Relaxed structures: Cd3In2Al

Biaxial strain was applied to Cd3In2Al in the (001) plane. Positive strain is tensile. Indices refer to the conventional cell of the ordered crystal (Cmmm). The atoms and the rest of the lattice relaxed, so that the only stress is the imposed one.

Cd3In2Al (Cmmm), unstable to distortion according to a learned potential, relaxed in r2SCAN (VASP):
{"group": "Cmmm", "cell": {"a": 5.238, "b": 17.546, "c": 3.045}, "sites": [["Al", "2c", 0, 0.5, 0.5], ["Cd", "2a", 0, 0, 0], ["Cd", "4i", 0, 0.361, 0], ["In", "4j", 0, 0.1928, 0.5]]}

Cd3In2Al (Cmmm), unstable to distortion according to a learned potential, relaxed in PBEsol (VASP):
{"group": "Cmmm", "cell": {"a": 5.227, "b": 16.923, "c": 3.063}, "sites": [["Al", "2c", 0, 0.5, 0.5], ["Cd", "2a", 0, 0, 0], ["Cd", "4i", 0, 0.3578, 0], ["In", "4j", 0, 0.1869, 0.5]]}

Cd3In2Al (Cmmm), -1.2% biaxial strain in the (001) plane, relaxed in r2SCAN (VASP):
{"group": "Cmmm", "cell": {"a": 5.175, "b": 17.336, "c": 3.079}, "sites": [["Al", "2c", 0, 0.5, 0.5], ["Cd", "2a", 0, 0, 0], ["Cd", "4i", 0, 0.3612, 0], ["In", "4j", 0, 0.1923, 0.5]]}

Cd3In2Al (Cmmm), -1.2% biaxial strain in the (001) plane, relaxed in PBEsol (VASP):
{"group": "Cmmm", "cell": {"a": 5.166, "b": 16.709, "c": 3.087}, "sites": [["Al", "2c", 0, 0.5, 0.5], ["Cd", "2a", 0, 0, 0], ["Cd", "4i", 0, 0.3576, 0], ["In", "4j", 0, 0.1866, 0.5]]}

Cd3In2Al (Cmmm), -2.4% biaxial strain in the (001) plane, relaxed in r2SCAN (VASP):
{"group": "Cmmm", "cell": {"a": 5.112, "b": 17.125, "c": 3.111}, "sites": [["Al", "2c", 0, 0.5, 0.5], ["Cd", "2a", 0, 0, 0], ["Cd", "4i", 0, 0.3613, 0], ["In", "4j", 0, 0.1919, 0.5]]}

Cd3In2Al (Cmmm), -2.4% biaxial strain in the (001) plane, relaxed in PBEsol (VASP):
{"group": "Cmmm", "cell": {"a": 5.103, "b": 16.506, "c": 3.12}, "sites": [["Al", "2c", 0, 0.5, 0.5], ["Cd", "2a", 0, 0, 0], ["Cd", "4i", 0, 0.3575, 0], ["In", "4j", 0, 0.1861, 0.5]]}

Cd3In2Al (Cmmm), -3.6% biaxial strain in the (001) plane, relaxed in r2SCAN (VASP):
{"group": "Cmmm", "cell": {"a": 5.05, "b": 16.914, "c": 3.164}, "sites": [["Al", "2c", 0, 0.5, 0.5], ["Cd", "2a", 0, 0, 0], ["Cd", "4i", 0, 0.3615, 0], ["In", "4j", 0, 0.1917, 0.5]]}

Cd3In2Al (Cmmm), -3.6% biaxial strain in the (001) plane, relaxed in PBEsol (VASP):
{"group": "Cmmm", "cell": {"a": 5.041, "b": 16.303, "c": 3.204}, "sites": [["Al", "2c", 0, 0.5, 0.5], ["Cd", "2a", 0, 0, 0], ["Cd", "4i", 0, 0.3574, 0], ["In", "4j", 0, 0.1853, 0.5]]}

Cd3In2Al (Cmmm), -3.6% biaxial strain in the (001) plane, other dimensions held, relaxed in r2SCAN (VASP):
{"group": "Cmmm", "cell": {"a": 5.05, "b": 16.914, "c": 3.044}, "sites": [["Al", "2c", 0, 0.5, 0.5], ["Cd", "2a", 0, 0, 0], ["Cd", "4i", 0, 0.3605, 0], ["In", "4j", 0, 0.1911, 0.5]]}

Cd3In2Al (Cmmm), -3.6% biaxial strain in the (001) plane, other dimensions held, relaxed in PBEsol (VASP):
{"group": "Cmmm", "cell": {"a": 5.041, "b": 16.303, "c": 3.063}, "sites": [["Al", "2c", 0, 0.5, 0.5], ["Cd", "2a", 0, 0, 0], ["Cd", "4i", 0, 0.3568, 0], ["In", "4j", 0, 0.1855, 0.5]]}
